Relaxed structures: TaMoS3Se

One point defect at a time was put into TaMoS3Se: S vacancy (site 1 of 3); Se vacancy. The perfect cell has 36 atoms. Its lattice was held, and the atoms relaxed.

A neutral S vacancy (site 1 of 3) in TaMoS3Se (P-3m1), 36-atom cell, relaxed in r2SCAN+rVV10:
{"group": "P31m", "cell": {"a": 5.687, "c": 25.033}, "sites": [["Mo", "1a", 0, 0, 0.1216], ["Mo", "2b", "1/3", "2/3", 0.1216], ["Mo", "3c", 0, 0.3429, 0.8781], ["S", "1a", 0, 0, 0.44], ["S", "1a", 0, 0, 0.8223], ["S", "2b", "1/3", "2/3", 0.4401], ["S", "2b", "1/3", "2/3", 0.816], ["S", "2b", "1/3", "2/3", 0.9387], ["S", "3c", 0, 0.3333, 0.0608], ["S", "3c", 0, 0.3333, 0.1825], ["S", "3c", 0, 0.3336, 0.5599], ["Se", "1a", 0, 0, 0.3091], ["Se", "2b", "1/3", "2/3", 0.3091], ["Se", "3c", 0, 0.3329, 0.6909], ["Ta", "1a", 0, 0, 0.6212], ["Ta", "2b", "1/3", "2/3", 0.6215], ["Ta", "3c", 0, 0.3333, 0.3786]]}

A neutral S vacancy (site 1 of 3) in TaMoS3Se (P-3m1), 36-atom cell, relaxed in rVV10:
{"group": "P31m", "cell": {"a": 5.759, "c": 25.051}, "sites": [["Mo", "1a", 0, 0, 0.1212], ["Mo", "2b", "1/3", "2/3", 0.1212], ["Mo", "3c", 0, 0.6561, 0.8787], ["S", "1a", 0, 0, 0.4407], ["S", "1a", 0, 0, 0.8223], ["S", "2b", "1/3", "2/3", 0.4407], ["S", "2b", "1/3", "2/3", 0.8156], ["S", "2b", "1/3", "2/3", 0.9401], ["S", "3c", 0, 0.6663, 0.5593], ["S", "3c", 0, 0.6667, 0.0596], ["S", "3c", 0, 0.6668, 0.1828], ["Se", "1a", 0, 0, 0.3076], ["Se", "2b", "1/3", "2/3", 0.3076], ["Se", "3c", 0, 0.6673, 0.6924], ["Ta", "1a", 0, 0, 0.6213], ["Ta", "2b", "1/3", "2/3", 0.6216], ["Ta", "3c", 0, 0.6667, 0.3785]]}

A neutral Se vacancy in TaMoS3Se (P-3m1), 36-atom cell, relaxed in r2SCAN+rVV10:
{"group": "P31m", "cell": {"a": 5.687, "c": 25.033}, "sites": [["Mo", "1a", 0, 0, 0.1221], ["Mo", "2b", "1/3", "2/3", 0.1223], ["Mo", "3c", 0, 0.3333, 0.8778], ["S", "1a", 0, 0, 0.4209], ["S", "1a", 0, 0, 0.817], ["S", "1a", 0, 0, 0.9386], ["S", "2b", "1/3", "2/3", 0.4446], ["S", "2b", "1/3", "2/3", 0.817], ["S", "2b", "1/3", "2/3", 0.9386], ["S", "3c", 0, 0.3329, 0.183], ["S", "3c", 0, 0.3331, 0.561], ["S", "3c", 0, 0.3335, 0.0614], ["Se", "2b", "1/3", "2/3", 0.3074], ["Se", "3c", 0, 0.3333, 0.6919], ["Ta", "1a", 0, 0, 0.6226], ["Ta", "2b", "1/3", "2/3", 0.6226], ["Ta", "3c", 0, 0.3709, 0.3802]]}

A neutral Se vacancy in TaMoS3Se (P-3m1), 36-atom cell, relaxed in rVV10:
{"group": "P31m", "cell": {"a": 5.759, "c": 25.051}, "sites": [["Mo", "1a", 0, 0, 0.1221], ["Mo", "2b", "1/3", "2/3", 0.1223], ["Mo", "3c", 0, 0.6667, 0.8782], ["S", "1a", 0, 0, 0.4202], ["S", "1a", 0, 0, 0.8166], ["S", "1a", 0, 0, 0.9398], ["S", "2b", "1/3", "2/3", 0.4453], ["S", "2b", "1/3", "2/3", 0.8166], ["S", "2b", "1/3", "2/3", 0.9398], ["S", "3c", 0, 0.6665, 0.0606], ["S", "3c", 0, 0.6669, 0.56], ["S", "3c", 0, 0.6672, 0.1838], ["Se", "2b", "1/3", "2/3", 0.3056], ["Se", "3c", 0, 0.6668, 0.6931], ["Ta", "1a", 0, 0, 0.6222], ["Ta", "2b", "1/3", "2/3", 0.6225], ["Ta", "3c", 0, 0.6279, 0.3799]]}
